Relaxed structures: MgZn3O4

One point defect at a time was put into MgZn3O4: O vacancy (site 1 of 4); Mg-on-Zn antisite (site 1 of 3); Zn vacancy (site 3 of 3). The perfect cell has 32 atoms. Its lattice was held, and the atoms relaxed.

A neutral O vacancy (site 1 of 4) in MgZn3O4 (R3m), 32-atom cell, relaxed in PBE (Quantum ESPRESSO):
{"group": "R3m", "cell": {"a": 6.534, "c": 31.895}, "sites": [["Mg", "3a", 0, 0, 0.2522], ["Mg", "9b", 0.0002, 0.5001, 0.2511], ["O", "3a", 0, 0, 0.1886], ["O", "3a", 0, 0, 0.4377], ["O", "3a", 0, 0, 0.9368], ["O", "9b", 0.0066, 0.5033, 0.4361], ["O", "9b", 0.1668, 0.3336, 0.5218], ["O", "9b", 0.1678, 0.3356, 0.0202], ["O", "9b", 0.168, 0.3359, 0.2718], ["Zn", "3a", 0, 0, 0.5003], ["Zn", "3a", 0, 0, 0.7423], ["Zn", "3a", 0, 0, 0.9994], ["Zn", "9b", 0.0017, 0.5009, 0.4993], ["Zn", "9b", 0.1669, 0.3338, 0.0832], ["Zn", "9b", 0.177, 0.3541, 0.3349]]}

A neutral Mg-on-Zn antisite (site 1 of 3) in MgZn3O4 (R3m), 32-atom cell, relaxed in PBE (Quantum ESPRESSO):
{"group": "R3m", "cell": {"a": 6.534, "c": 31.895}, "sites": [["Mg", "3a", 0, 0, 0.0001], ["Mg", "3a", 0, 0, 0.2507], ["Mg", "9b", 0.1672, 0.3344, 0.584], ["O", "3a", 0, 0, 0.1882], ["O", "3a", 0, 0, 0.4376], ["O", "3a", 0, 0, 0.6871], ["O", "3a", 0, 0, 0.9378], ["O", "9b", 0, 0.5, 0.9367], ["O", "9b", 0.0021, 0.5011, 0.6871], ["O", "9b", 0.1667, 0.3334, 0.7707], ["O", "9b", 0.1668, 0.3336, 0.5215], ["Zn", "3a", 0, 0, 0.5003], ["Zn", "3a", 0, 0, 0.7498], ["Zn", "9b", 0.0017, 0.5008, 0.9996], ["Zn", "9b", 0.1667, 0.3335, 0.8333], ["Zn", "9b", 0.1672, 0.3343, 0.0832]]}

A neutral Zn vacancy (site 3 of 3) in MgZn3O4 (R3m), 32-atom cell, spin-polarized, relaxed in PBE (Quantum ESPRESSO):
{"group": "R3m", "cell": {"a": 6.534, "c": 31.895}, "sites": [["Mg", "3a", 0, 0, 0.7502], ["Mg", "9b", 0.1672, 0.3344, 0.0844], ["O", "3a", 0, 0, 0.1871], ["O", "3a", 0, 0, 0.4384], ["O", "3a", 0, 0, 0.6874], ["O", "3a", 0, 0, 0.9319], ["O", "9b", 0.0003, 0.5002, 0.1874], ["O", "9b", 0.0007, 0.5003, 0.4368], ["O", "9b", 0.1671, 0.3343, 0.2704], ["O", "9b", 0.1814, 0.3627, 0.0226], ["Zn", "3a", 0, 0, 0.2499], ["Zn", "3a", 0, 0, 0.5002], ["Zn", "9b", 0.0002, 0.5001, 0.9998], ["Zn", "9b", 0.0012, 0.5006, 0.4994], ["Zn", "9b", 0.1682, 0.3364, 0.584]]}
